Relaxed structures: Pb2S3

Hydrostatic pressure was applied to Pb2S3. The atoms and the lattice relaxed at each pressure.

Pb2S3 (P21/c), relaxed in r2SCAN (VASP):
{"group": "P2_1/c", "cell": {"a": 8.964, "b": 6.63, "c": 9.557, "beta": 114.01}, "sites": [["Pb", "4e", 0.0903, 0.7478, 0.1069], ["Pb", "4e", 0.3917, 0.2302, 0.3572], ["S", "4e", 0.0941, 0.554, 0.8637], ["S", "4e", 0.2063, 0.0958, 0.0513], ["S", "4e", 0.3857, 0.6337, 0.2838]]}

Pb2S3 (P21/c), at 0.5 GPa, relaxed in r2SCAN (VASP):
{"group": "P2_1/c", "cell": {"a": 8.932, "b": 6.607, "c": 9.519, "beta": 114.09}, "sites": [["Pb", "4e", 0.0904, 0.748, 0.1075], ["Pb", "4e", 0.393, 0.2287, 0.36], ["S", "4e", 0.095, 0.554, 0.8639], ["S", "4e", 0.207, 0.0962, 0.0516], ["S", "4e", 0.3863, 0.6326, 0.2845]]}

Pb2S3 (P21/c), at 0.5 GPa, relaxed in PBEsol (VASP):
{"group": "P2_1/c", "cell": {"a": 8.636, "b": 6.633, "c": 9.539, "beta": 115.59}, "sites": [["Pb", "4e", 0.0877, 0.7471, 0.1105], ["Pb", "4e", 0.3948, 0.229, 0.3711], ["S", "4e", 0.1035, 0.5587, 0.868], ["S", "4e", 0.2184, 0.0944, 0.055], ["S", "4e", 0.3977, 0.6283, 0.2885]]}

Pb2S3 (P21/c), at 1 GPa, relaxed in r2SCAN (VASP):
{"group": "P2_1/c", "cell": {"a": 8.9, "b": 6.584, "c": 9.491, "beta": 114.17}, "sites": [["Pb", "4e", 0.0905, 0.7481, 0.1078], ["Pb", "4e", 0.3941, 0.2273, 0.3623], ["S", "4e", 0.0958, 0.5541, 0.8641], ["S", "4e", 0.2078, 0.0965, 0.0518], ["S", "4e", 0.3868, 0.6315, 0.285]]}

Pb2S3 (P21/c), at 1 GPa, relaxed in PBEsol (VASP):
{"group": "P2_1/c", "cell": {"a": 8.565, "b": 6.624, "c": 9.564, "beta": 116.07}, "sites": [["Pb", "4e", 0.0859, 0.7465, 0.1113], ["Pb", "4e", 0.3963, 0.2275, 0.3732], ["S", "4e", 0.1056, 0.5613, 0.8693], ["S", "4e", 0.2216, 0.0927, 0.0559], ["S", "4e", 0.3994, 0.6264, 0.2889]]}

Pb2S3 (P21/c), at 2 GPa, relaxed in r2SCAN (VASP):
{"group": "P2_1/c", "cell": {"a": 8.185, "b": 7.339, "c": 10.42, "beta": 124.05}, "sites": [["Pb", "4e", 0.0881, 0.7147, 0.155], ["Pb", "4e", 0.4199, 0.2168, 0.3783], ["S", "4e", 0.195, 0.0269, 0.0175], ["S", "4e", 0.2026, 0.5609, 0.9213], ["S", "4e", 0.4866, 0.1127, 0.1468]]}

Pb2S3 (P21/c), at 2 GPa, relaxed in PBEsol (VASP):
{"group": "P2_1/c", "cell": {"a": 7.977, "b": 7.248, "c": 10.185, "beta": 123.23}, "sites": [["Pb", "4e", 0.0928, 0.7067, 0.1583], ["Pb", "4e", 0.4076, 0.2148, 0.3695], ["S", "4e", 0.1866, 0.0243, 0.013], ["S", "4e", 0.2043, 0.5648, 0.9337], ["S", "4e", 0.4859, 0.1082, 0.1421]]}
